Relaxed structures: Ni2Si3

In Ni2Si3, every Si atom was replaced by Al or Sn. Each began in the structure of Ni2Si3, and the atoms and the lattice relaxed within its symmetry.

Ni2Si3 (P63/mmc), relaxed in LDA (Quantum ESPRESSO):
{"group": "P6_3/mmc", "cell": {"a": 3.625, "c": 10.981}, "sites": [["Ni", "4f", "1/3", "2/3", 0.143], ["Si", "2b", 0, 0, 0.25], ["Si", "4f", "1/3", "2/3", 0.5655]]}

Ni2Si3 (P63/mmc), relaxed in MS2 (VASP):
{"group": "P6_3/mmc", "cell": {"a": 3.642, "c": 11.098}, "sites": [["Ni", "4f", "1/3", "2/3", 0.144], ["Si", "2b", 0, 0, 0.25], ["Si", "4f", "1/3", "2/3", 0.5643]]}

Ni2Si3 (P63/mmc), relaxed in rMS-RPBEl (VASP):
{"group": "P6_3/mmc", "cell": {"a": 3.66, "c": 11.114}, "sites": [["Ni", "4f", "1/3", "2/3", 0.1435], ["Si", "2b", 0, 0, 0.25], ["Si", "4f", "1/3", "2/3", 0.5651]]}

Ni2Al3 (P63/mmc), relaxed in r2SCAN (VASP):
{"group": "P6_3/mmc", "cell": {"a": 3.914, "c": 10.946}, "sites": [["Al", "2b", 0, 0, 0.25], ["Al", "4f", "1/3", "2/3", 0.576], ["Ni", "4f", "1/3", "2/3", 0.1444]]}

Ni2Al3 (P63/mmc), relaxed in PBEsol (VASP):
{"group": "P6_3/mmc", "cell": {"a": 3.91, "c": 10.944}, "sites": [["Al", "2b", 0, 0, 0.25], ["Al", "4f", "1/3", "2/3", 0.5761], ["Ni", "4f", "1/3", "2/3", 0.1444]]}

Ni2Al3 (P63/mmc), relaxed in LDA (Quantum ESPRESSO):
{"group": "P6_3/mmc", "cell": {"a": 3.868, "c": 10.866}, "sites": [["Al", "2b", 0, 0, 0.25], ["Al", "4f", "1/3", "2/3", 0.5756], ["Ni", "4f", "1/3", "2/3", 0.1445]]}

Ni2Al3 (P63/mmc), relaxed in MS2 (VASP):
{"group": "P6_3/mmc", "cell": {"a": 3.908, "c": 10.915}, "sites": [["Al", "2b", 0, 0, 0.25], ["Al", "4f", "1/3", "2/3", 0.5764], ["Ni", "4f", "1/3", "2/3", 0.1449]]}

Ni2Al3 (P63/mmc), relaxed in rMS-RPBEl (VASP):
{"group": "P6_3/mmc", "cell": {"a": 3.932, "c": 10.988}, "sites": [["Al", "2b", 0, 0, 0.25], ["Al", "4f", "1/3", "2/3", 0.5764], ["Ni", "4f", "1/3", "2/3", 0.1448]]}

Ni2Sn3 (P63/mmc), relaxed in LDA (Quantum ESPRESSO):
{"group": "P6_3/mmc", "cell": {"a": 4.107, "c": 12.236}, "sites": [["Ni", "4f", "1/3", "2/3", 0.1488], ["Sn", "2b", 0, 0, 0.25], ["Sn", "4f", "1/3", "2/3", 0.5726]]}

Ni2Sn3 (P63/mmc), relaxed in MS2 (VASP):
{"group": "P6_3/mmc", "cell": {"a": 4.133, "c": 12.301}, "sites": [["Ni", "4f", "1/3", "2/3", 0.1484], ["Sn", "2b", 0, 0, 0.25], ["Sn", "4f", "1/3", "2/3", 0.5727]]}

Ni2Sn3 (P63/mmc), relaxed in rMS-RPBEl (VASP):
{"group": "P6_3/mmc", "cell": {"a": 4.172, "c": 12.395}, "sites": [["Ni", "4f", "1/3", "2/3", 0.1482], ["Sn", "2b", 0, 0, 0.25], ["Sn", "4f", "1/3", "2/3", 0.5728]]}

Ni2Al3 (P63/mmc), held on the lattice of Ni2Si3, relaxed in r2SCAN (VASP):
{"group": "P6_3/mmc", "cell": {"a": 3.654, "c": 11.075}, "sites": [["Al", "2b", 0, 0, 0.25], ["Al", "4f", "1/3", "2/3", 0.57], ["Ni", "4f", "1/3", "2/3", 0.1455]]}

Ni2Al3 (P63/mmc), held on the lattice of Ni2Si3, relaxed in PBEsol (VASP):
{"group": "P6_3/mmc", "cell": {"a": 3.651, "c": 11.066}, "sites": [["Al", "2b", 0, 0, 0.25], ["Al", "4f", "1/3", "2/3", 0.57], ["Ni", "4f", "1/3", "2/3", 0.1457]]}

Ni2Al3 (P63/mmc), held on the lattice of Ni2Si3, relaxed in LDA (Quantum ESPRESSO):
{"group": "P6_3/mmc", "cell": {"a": 3.625, "c": 10.981}, "sites": [["Al", "2b", 0, 0, 0.25], ["Al", "4f", "1/3", "2/3", 0.57], ["Ni", "4f", "1/3", "2/3", 0.1456]]}

Ni2Al3 (P63/mmc), held on the lattice of Ni2Si3, relaxed in MS2 (VASP):
{"group": "P6_3/mmc", "cell": {"a": 3.642, "c": 11.098}, "sites": [["Al", "2b", 0, 0, 0.25], ["Al", "4f", "1/3", "2/3", 0.5696], ["Ni", "4f", "1/3", "2/3", 0.1462]]}

Ni2Al3 (P63/mmc), held on the lattice of Ni2Si3, relaxed in rMS-RPBEl (VASP):
{"group": "P6_3/mmc", "cell": {"a": 3.66, "c": 11.114}, "sites": [["Al", "2b", 0, 0, 0.25], ["Al", "4f", "1/3", "2/3", 0.5701], ["Ni", "4f", "1/3", "2/3", 0.1459]]}
